Relaxed structures: HfTi3NbN5

In HfTi3NbN5, a fraction x of the Ti atoms was replaced by Zr. Every composition used one cell of 10 atoms with 3 of these sites, and the atoms and the lattice relaxed.

HfTi3NbN5 (Imm2), relaxed in PBEsol (Quantum ESPRESSO):
{"group": "Imm2", "cell": {"a": 3.045, "b": 4.319, "c": 15.24}, "sites": [["Hf", "2a", 0, 0, 0.5984], ["N", "2b", 0, 0.5, 0.2002], ["N", "2b", 0, 0.5, 0.4043], ["N", "2b", 0, 0.5, 0.6], ["N", "2b", 0, 0.5, 0.8005], ["N", "2b", 0, 0.5, 0.9954], ["Nb", "2a", 0, 0, 0.8022], ["Ti", "2a", 0, 0, 0.2034], ["Ti", "2a", 0, 0, 0.3984], ["Ti", "2a", 0, 0, 0.9972]]}

HfZrTi2NbN5 (Imm2), relaxed in PBEsol (Quantum ESPRESSO):
{"group": "Imm2", "cell": {"a": 3.096, "b": 4.393, "c": 15.477}, "sites": [["Hf", "2a", 0, 0, 0.6019], ["N", "2b", 0, 0.5, 0.2001], ["N", "2b", 0, 0.5, 0.3969], ["N", "2b", 0, 0.5, 0.6058], ["N", "2b", 0, 0.5, 0.8004], ["N", "2b", 0, 0.5, 0.9968], ["Nb", "2a", 0, 0, 0.7995], ["Ti", "2a", 0, 0, 0.2051], ["Ti", "2a", 0, 0, 0.3959], ["Zr", "2a", 0, 0, 0.9976]]}

HfZr2TiNbN5 (Imm2), relaxed in PBEsol (Quantum ESPRESSO):
{"group": "Imm2", "cell": {"a": 3.139, "b": 4.46, "c": 15.698}, "sites": [["Hf", "2a", 0, 0, 0.599], ["N", "2b", 0, 0.5, 0.1986], ["N", "2b", 0, 0.5, 0.3968], ["N", "2b", 0, 0.5, 0.6], ["N", "2b", 0, 0.5, 0.8079], ["N", "2b", 0, 0.5, 0.9973], ["Nb", "2a", 0, 0, 0.8008], ["Ti", "2a", 0, 0, 0.3986], ["Zr", "2a", 0, 0, 0.2054], ["Zr", "2a", 0, 0, 0.9956]]}

HfZr3NbN5 (Imm2), relaxed in PBEsol (Quantum ESPRESSO):
{"group": "Imm2", "cell": {"a": 3.183, "b": 4.515, "c": 15.935}, "sites": [["Hf", "2a", 0, 0, 0.601], ["N", "2b", 0, 0.5, 0.0026], ["N", "2b", 0, 0.5, 0.1987], ["N", "2b", 0, 0.5, 0.3978], ["N", "2b", 0, 0.5, 0.6001], ["N", "2b", 0, 0.5, 0.8006], ["Nb", "2a", 0, 0, 0.7995], ["Zr", "2a", 0, 0, 0.2027], ["Zr", "2a", 0, 0, 0.3985], ["Zr", "2a", 0, 0, 0.9985]]}
